Ag2C2N2TeSe (P3m1)

This crystal was derived from CuCNS (P63mc) by making a 2 + 2 superlattice of S and Se (0001) planes, then replacing S by Te, then replacing Cu by Ag.

Structure relaxed by r2SCAN in the program VASP. Also run on that structure: the hybrid HSE06 (VASP). Relaxed separately: PBEsol (VASP).

Computing times, on virtual CPUs of a shared Intel Xeon server
Method | k-points | One run
r2SCAN (VASP) | 6×6×1 | 4.4 min on 6 CPUs
PBEsol (VASP) | 6×6×1 | 4.9 min on 1 CPU
LAK (VASP) | 6×6×1 | 39 min on 2 CPUs
MGGAC (VASP) | 6×6×1 | 8.3 min on 2 CPUs
SCAN0 (VASP) | 4×4×1 | 4.1 min on 16 CPUs
HSE06 (VASP) | 4×4×1 | 3.3 min on 16 CPUs
One run is the wall time to compute the 16-atom cell from scratch, at fixed geometry with those k-points, plus any analysis of its bands, orbitals and charges, which differs between methods.

Spin-orbit coupling is left out of the properties listed below, though the crystal holds Te. The formation energy's elemental references include diamond-cubic C.

The crystal is trigonal (P3m1). Its primitive cell in extended XYZ format, in Å:
16
Lattice="4.6207 0 0 -2.3104 4.0016 0 0 0 23.8409" pbc="T T T"
C 0 2.668 3.46
C 0 2.668 15.059
C 2.31 1.334 9.26
C 2.31 1.334 21.179
N 0 2.668 2.294
N 0 2.668 13.894
N 2.31 1.334 8.094
N 2.31 1.334 20.014
Se 0 2.668 5.275
Se 2.31 1.334 11.075
Te 0 2.668 17.092
Te 2.31 1.334 23.212
Ag 0 2.668 0.053
Ag 0 2.668 11.657
Ag 2.31 1.334 5.855
Ag 2.31 1.334 17.775

Method | Band gap (eV) | Formation energy (eV/atom) | Volume per atom (Å³) | Harmonic-mean electron mass (m_e)
r2SCAN | 1.55 | 0.327 | 27.55 | 0.471
HSE06 | 2.25 | n/a | n/a | n/a
PBEsol | 1.18 | 0.409 | 26.44 | 0.442

In r2SCAN the gap is direct; the valence edge is mainly Te p and Ag d; the conduction edge is mainly Ag s and Se s. SCAN0 typically makes a semiconductor's gap 0.7 eV too wide. The hybrid SCAN0 in the program VASP disagrees on the band gap, giving 3.01 eV.

At 0 K, the machine-learned potential MACE-MPA-0 finds no imaginary vibration in a supercell of 64 atoms. In r2SCAN it is unstable against its elements.